Relaxed structures: RbUO3

In RbUO3, one Rb atom in 7 was replaced by K, Cs or Tl. All runs used one cell of 35 atoms, in which the atoms and the lattice relaxed.

RbUO3 (Pm-3m), spin-polarized, relaxed in PBEsol:
{"group": "Pm-3m", "cell": {"a": 4.311}, "sites": [["O", "3c", 0, 0.5, 0.5], ["Rb", "1a", 0, 0, 0], ["U", "1b", 0.5, 0.5, 0.5]]}

RbUO3 (Pm-3m), spin-polarized, relaxed in LDA+U:
{"group": "Pm-3m", "cell": {"a": 4.296}, "sites": [["O", "3c", 0, 0.5, 0.5], ["Rb", "1a", 0, 0, 0], ["U", "1b", 0.5, 0.5, 0.5]]}

RbUO3 (Pm-3m), spin-polarized, relaxed in r2SCAN:
{"group": "Pm-3m", "cell": {"a": 4.332}, "sites": [["O", "3c", 0, 0.5, 0.5], ["Rb", "1a", 0, 0, 0], ["U", "1b", 0.5, 0.5, 0.5]]}

RbUO3 (Pm-3m), spin-polarized, relaxed in r2SCANh:
{"group": "Pm-3m", "cell": {"a": 4.32}, "sites": [["O", "3c", 0, 0.5, 0.5], ["Rb", "1a", 0, 0, 0], ["U", "1b", 0.5, 0.5, 0.5]]}

RbUO3 (Pm-3m), spin-polarized, relaxed in HSE06:
{"group": "Pm-3m", "cell": {"a": 4.316}, "sites": [["O", "3c", 0, 0.5, 0.5], ["Rb", "1a", 0, 0, 0], ["U", "1b", 0.5, 0.5, 0.5]]}

K substituting for Rb in RbUO3 (Pm-3m), 1 in 7, spin-polarized, relaxed in PBEsol:
{"group": "R-3", "cell": {"a": 16.115, "c": 7.46}, "sites": [["K", "3a", 0, 0, 0], ["O", "9e", 0, 0.5, 0], ["O", "18f", 0.0236, 0.405, 0.3342], ["O", "18f", 0.0236, 0.9051, 0.3322], ["O", "18f", 0.0709, 0.213, 0.0003], ["Rb", "18f", 0.0475, 0.8095, 0.6665], ["U", "3b", 0, 0, 0.5], ["U", "18f", 0.0476, 0.8097, 0.1665]]}

K substituting for Rb in RbUO3 (Pm-3m), 1 in 7, spin-polarized, relaxed in LDA+U:
{"group": "R-3", "cell": {"a": 16.059, "c": 7.435}, "sites": [["K", "3a", 0, 0, 0], ["O", "9e", 0, 0.5, 0], ["O", "18f", 0.0236, 0.405, 0.3343], ["O", "18f", 0.0236, 0.905, 0.3323], ["O", "18f", 0.0709, 0.213, 0.0004], ["Rb", "18f", 0.0475, 0.8095, 0.6666], ["U", "3b", 0, 0, 0.5], ["U", "18f", 0.0476, 0.8097, 0.1665]]}

K substituting for Rb in RbUO3 (Pm-3m), 1 in 7, spin-polarized, relaxed in r2SCAN:
{"group": "R-3", "cell": {"a": 16.193, "c": 7.497}, "sites": [["K", "3a", 0, 0, 0], ["O", "9e", 0, 0.5, 0], ["O", "18f", 0.0236, 0.9051, 0.3321], ["O", "18f", 0.0236, 0.405, 0.3342], ["O", "18f", 0.0709, 0.2129, 0.0003], ["Rb", "18f", 0.0475, 0.8095, 0.6665], ["U", "3b", 0, 0, 0.5], ["U", "18f", 0.0475, 0.8098, 0.1664]]}

K substituting for Rb in RbUO3 (Pm-3m), 1 in 7, spin-polarized, relaxed in r2SCANh:
{"group": "R-3", "cell": {"a": 16.15, "c": 7.476}, "sites": [["K", "3a", 0, 0, 0], ["O", "9e", 0, 0.5, 0], ["O", "18f", 0.0236, 0.9051, 0.3321], ["O", "18f", 0.0236, 0.405, 0.3342], ["O", "18f", 0.0709, 0.2129, 0.0003], ["Rb", "18f", 0.0475, 0.8095, 0.6665], ["U", "3b", 0, 0, 0.5], ["U", "18f", 0.0475, 0.8098, 0.1664]]}

K substituting for Rb in RbUO3 (Pm-3m), 1 in 7, spin-polarized, relaxed in HSE06:
{"group": "R-3", "cell": {"a": 16.135, "c": 7.47}, "sites": [["K", "3a", 0, 0, 0], ["O", "9e", 0, 0.5, 0], ["O", "18f", 0.0236, 0.9051, 0.3322], ["O", "18f", 0.0236, 0.405, 0.3342], ["O", "18f", 0.0709, 0.213, 0.0003], ["Rb", "18f", 0.0475, 0.8095, 0.6665], ["U", "3b", 0, 0, 0.5], ["U", "18f", 0.0475, 0.8098, 0.1664]]}

Cs substituting for Rb in RbUO3 (Pm-3m), 1 in 7, spin-polarized, relaxed in PBEsol:
{"group": "R-3", "cell": {"a": 16.153, "c": 7.478}, "sites": [["Cs", "3a", 0, 0, 0], ["O", "9e", 0, 0.5, 0], ["O", "18f", 0.0241, 0.4043, 0.3318], ["O", "18f", 0.0241, 0.904, 0.3359], ["O", "18f", 0.0724, 0.2168, 0.9995], ["Rb", "18f", 0.0477, 0.8096, 0.6669], ["U", "3b", 0, 0, 0.5], ["U", "18f", 0.0477, 0.8091, 0.167]]}

Cs substituting for Rb in RbUO3 (Pm-3m), 1 in 7, spin-polarized, relaxed in LDA+U:
{"group": "R-3", "cell": {"a": 16.096, "c": 7.452}, "sites": [["Cs", "3a", 0, 0, 0], ["O", "9e", 0, 0.5, 0], ["O", "18f", 0.0242, 0.9041, 0.3357], ["O", "18f", 0.0242, 0.4043, 0.3315], ["O", "18f", 0.0725, 0.2168, 0.9993], ["Rb", "18f", 0.0478, 0.8096, 0.6667], ["U", "3b", 0, 0, 0.5], ["U", "18f", 0.0477, 0.8091, 0.167]]}

Cs substituting for Rb in RbUO3 (Pm-3m), 1 in 7, spin-polarized, relaxed in r2SCAN:
{"group": "R-3", "cell": {"a": 16.236, "c": 7.517}, "sites": [["Cs", "3a", 0, 0, 0], ["O", "9e", 0, 0.5, 0], ["O", "18f", 0.0241, 0.4043, 0.3317], ["O", "18f", 0.0242, 0.904, 0.336], ["O", "18f", 0.0724, 0.2169, 0.9995], ["Rb", "18f", 0.0477, 0.8096, 0.667], ["U", "3b", 0, 0, 0.5], ["U", "18f", 0.0477, 0.8091, 0.1671]]}

Cs substituting for Rb in RbUO3 (Pm-3m), 1 in 7, spin-polarized, relaxed in r2SCANh:
{"group": "R-3", "cell": {"a": 16.192, "c": 7.496}, "sites": [["Cs", "3a", 0, 0, 0], ["O", "9e", 0, 0.5, 0], ["O", "18f", 0.0241, 0.4043, 0.3317], ["O", "18f", 0.0242, 0.904, 0.336], ["O", "18f", 0.0724, 0.2169, 0.9995], ["Rb", "18f", 0.0477, 0.8096, 0.667], ["U", "3b", 0, 0, 0.5], ["U", "18f", 0.0477, 0.8091, 0.1671]]}

Cs substituting for Rb in RbUO3 (Pm-3m), 1 in 7, spin-polarized, relaxed in HSE06:
{"group": "R-3", "cell": {"a": 16.176, "c": 7.489}, "sites": [["Cs", "3a", 0, 0, 0], ["O", "9e", 0, 0.5, 0], ["O", "18f", 0.0241, 0.4043, 0.3318], ["O", "18f", 0.0241, 0.9041, 0.3357], ["O", "18f", 0.0723, 0.2166, 0.9995], ["Rb", "18f", 0.0477, 0.8097, 0.667], ["U", "3b", 0, 0, 0.5], ["U", "18f", 0.0477, 0.8091, 0.1671]]}

Tl substituting for Rb in RbUO3 (Pm-3m), 1 in 7, spin-polarized, relaxed in PBEsol:
{"group": "R-3", "cell": {"a": 16.124, "c": 7.464}, "sites": [["O", "9e", 0, 0.5, 0], ["O", "18f", 0.0239, 0.4046, 0.3329], ["O", "18f", 0.024, 0.9043, 0.3352], ["O", "18f", 0.072, 0.2157, 0.9999], ["Rb", "18f", 0.0475, 0.8096, 0.6672], ["Tl", "3a", 0, 0, 0], ["U", "3b", 0, 0, 0.5], ["U", "18f", 0.0476, 0.8096, 0.1667]]}

Tl substituting for Rb in RbUO3 (Pm-3m), 1 in 7, spin-polarized, relaxed in LDA+U:
{"group": "R-3", "cell": {"a": 16.07, "c": 7.439}, "sites": [["O", "9e", 0, 0.5, 0], ["O", "18f", 0.0239, 0.4046, 0.3327], ["O", "18f", 0.024, 0.9044, 0.335], ["O", "18f", 0.0719, 0.2156, 0.9998], ["Rb", "18f", 0.0475, 0.8096, 0.667], ["Tl", "3a", 0, 0, 0], ["U", "3b", 0, 0, 0.5], ["U", "18f", 0.0476, 0.8095, 0.1667]]}

Tl substituting for Rb in RbUO3 (Pm-3m), 1 in 7, spin-polarized, relaxed in r2SCAN:
{"group": "R-3", "cell": {"a": 16.207, "c": 7.502}, "sites": [["O", "9e", 0, 0.5, 0], ["O", "18f", 0.0239, 0.4047, 0.3329], ["O", "18f", 0.0239, 0.9044, 0.3349], ["O", "18f", 0.0719, 0.2155, 0.9999], ["Rb", "18f", 0.0475, 0.8096, 0.6671], ["Tl", "3a", 0, 0, 0], ["U", "3b", 0, 0, 0.5], ["U", "18f", 0.0476, 0.8095, 0.1667]]}

Tl substituting for Rb in RbUO3 (Pm-3m), 1 in 7, spin-polarized, relaxed in r2SCANh:
{"group": "R-3", "cell": {"a": 16.164, "c": 7.482}, "sites": [["O", "9e", 0, 0.5, 0], ["O", "18f", 0.0239, 0.4047, 0.3329], ["O", "18f", 0.0239, 0.9044, 0.3348], ["O", "18f", 0.0718, 0.2154, 0.9999], ["Rb", "18f", 0.0475, 0.8096, 0.6671], ["Tl", "3a", 0, 0, 0], ["U", "3b", 0, 0, 0.5], ["U", "18f", 0.0476, 0.8095, 0.1667]]}

Tl substituting for Rb in RbUO3 (Pm-3m), 1 in 7, spin-polarized, relaxed in HSE06:
{"group": "R-3", "cell": {"a": 16.151, "c": 7.476}, "sites": [["O", "9e", 0, 0.5, 0], ["O", "18f", 0.0239, 0.4047, 0.3329], ["O", "18f", 0.0239, 0.9044, 0.3348], ["O", "18f", 0.0718, 0.2154, 0.9999], ["Rb", "18f", 0.0475, 0.8096, 0.6671], ["Tl", "3a", 0, 0, 0], ["U", "3b", 0, 0, 0.5], ["U", "18f", 0.0476, 0.8095, 0.1667]]}
